Relaxed structures: K2BiAsSnS6

Biaxial strain was applied to K2BiAsSnS6 in the (0001) plane. Positive strain is tensile. The atoms and the rest of the lattice relaxed, so that the only stress is the imposed one.

K2BiAsSnS6 (P3), relaxed in r2SCAN (VASP):
{"group": "P3", "cell": {"a": 6.829, "c": 7.386}, "sites": [["As", "1c", "2/3", "1/3", 0.9477], ["Bi", "1b", "1/3", "2/3", 0.0224], ["K", "1b", "1/3", "2/3", 0.5511], ["K", "1c", "2/3", "1/3", 0.4223], ["S", "3d", 0.072, 0.3274, 0.2195], ["S", "3d", 0.3407, 0.2463, 0.7933], ["Sn", "1a", 0, 0, 0.0181]]}

K2BiAsSnS6 (P3), +1% biaxial strain in the (0001) plane, relaxed in r2SCAN (VASP):
{"group": "P3", "cell": {"a": 6.897, "c": 7.351}, "sites": [["As", "1c", "2/3", "1/3", 0.9469], ["Bi", "1b", "1/3", "2/3", 0.024], ["K", "1b", "1/3", "2/3", 0.5523], ["K", "1c", "2/3", "1/3", 0.4187], ["S", "3d", 0.0767, 0.3274, 0.2202], ["S", "3d", 0.3421, 0.2447, 0.7932], ["Sn", "1a", 0, 0, 0.0179]]}

K2BiAsSnS6 (P3), +1% biaxial strain in the (0001) plane, relaxed in LDA (VASP):
{"group": "P3", "cell": {"a": 6.715, "c": 7.193}, "sites": [["As", "1c", "2/3", "1/3", 0.9692], ["Bi", "1b", "1/3", "2/3", 0.0058], ["K", "1b", "1/3", "2/3", 0.5329], ["K", "1c", "2/3", "1/3", 0.4493], ["S", "3d", 0.0445, 0.329, 0.2127], ["S", "3d", 0.3426, 0.2667, 0.7965], ["Sn", "1a", 0, 0, 0.0153]]}

K2BiAsSnS6 (P3), +2% biaxial strain in the (0001) plane, relaxed in r2SCAN (VASP):
{"group": "P3", "cell": {"a": 6.966, "c": 7.322}, "sites": [["As", "1c", "2/3", "1/3", 0.9461], ["Bi", "1b", "1/3", "2/3", 0.0256], ["K", "1b", "1/3", "2/3", 0.5531], ["K", "1c", "2/3", "1/3", 0.4158], ["S", "3d", 0.0808, 0.3274, 0.2207], ["S", "3d", 0.3435, 0.2434, 0.7931], ["Sn", "1a", 0, 0, 0.0177]]}

K2BiAsSnS6 (P3), +2% biaxial strain in the (0001) plane, relaxed in LDA (VASP):
{"group": "P3", "cell": {"a": 6.781, "c": 7.145}, "sites": [["As", "1c", "2/3", "1/3", 0.9672], ["Bi", "1b", "1/3", "2/3", 0.0079], ["K", "1b", "1/3", "2/3", 0.535], ["K", "1c", "2/3", "1/3", 0.4438], ["S", "3d", 0.0504, 0.3291, 0.214], ["S", "3d", 0.344, 0.2648, 0.7963], ["Sn", "1a", 0, 0, 0.0153]]}

K2BiAsSnS6 (P3), +3% biaxial strain in the (0001) plane, relaxed in r2SCAN (VASP):
{"group": "P3", "cell": {"a": 7.034, "c": 7.295}, "sites": [["As", "1c", "2/3", "1/3", 0.9458], ["Bi", "1b", "1/3", "2/3", 0.0267], ["K", "1b", "1/3", "2/3", 0.5536], ["K", "1c", "2/3", "1/3", 0.4138], ["S", "3d", 0.0845, 0.3276, 0.2209], ["S", "3d", 0.3451, 0.2425, 0.7932], ["Sn", "1a", 0, 0, 0.0177]]}

K2BiAsSnS6 (P3), +3% biaxial strain in the (0001) plane, relaxed in LDA (VASP):
{"group": "P3", "cell": {"a": 6.848, "c": 7.104}, "sites": [["As", "1c", "2/3", "1/3", 0.9652], ["Bi", "1b", "1/3", "2/3", 0.0099], ["K", "1b", "1/3", "2/3", 0.5366], ["K", "1c", "2/3", "1/3", 0.4393], ["S", "3d", 0.0555, 0.3291, 0.2151], ["S", "3d", 0.3454, 0.2633, 0.7961], ["Sn", "1a", 0, 0, 0.0153]]}

K2BiAsSnS6 (P3), +3% biaxial strain in the (0001) plane, other dimensions held, relaxed in r2SCAN (VASP):
{"group": "P3", "cell": {"a": 7.034, "c": 7.385}, "sites": [["As", "1c", "2/3", "1/3", 0.9459], ["Bi", "1b", "1/3", "2/3", 0.0268], ["K", "1b", "1/3", "2/3", 0.5531], ["K", "1c", "2/3", "1/3", 0.4121], ["S", "3d", 0.0844, 0.3278, 0.2191], ["S", "3d", 0.3449, 0.2426, 0.7955], ["Sn", "1a", 0, 0, 0.0183]]}

K2BiAsSnS6 (P3), +3% biaxial strain in the (0001) plane, other dimensions held, relaxed in LDA (VASP):
{"group": "P3", "cell": {"a": 6.848, "c": 7.248}, "sites": [["As", "1c", "2/3", "1/3", 0.9657], ["Bi", "1b", "1/3", "2/3", 0.0091], ["K", "1b", "1/3", "2/3", 0.5347], ["K", "1c", "2/3", "1/3", 0.44], ["S", "3d", 0.0545, 0.3298, 0.2116], ["S", "3d", 0.3454, 0.264, 0.7997], ["Sn", "1a", 0, 0, 0.0164]]}
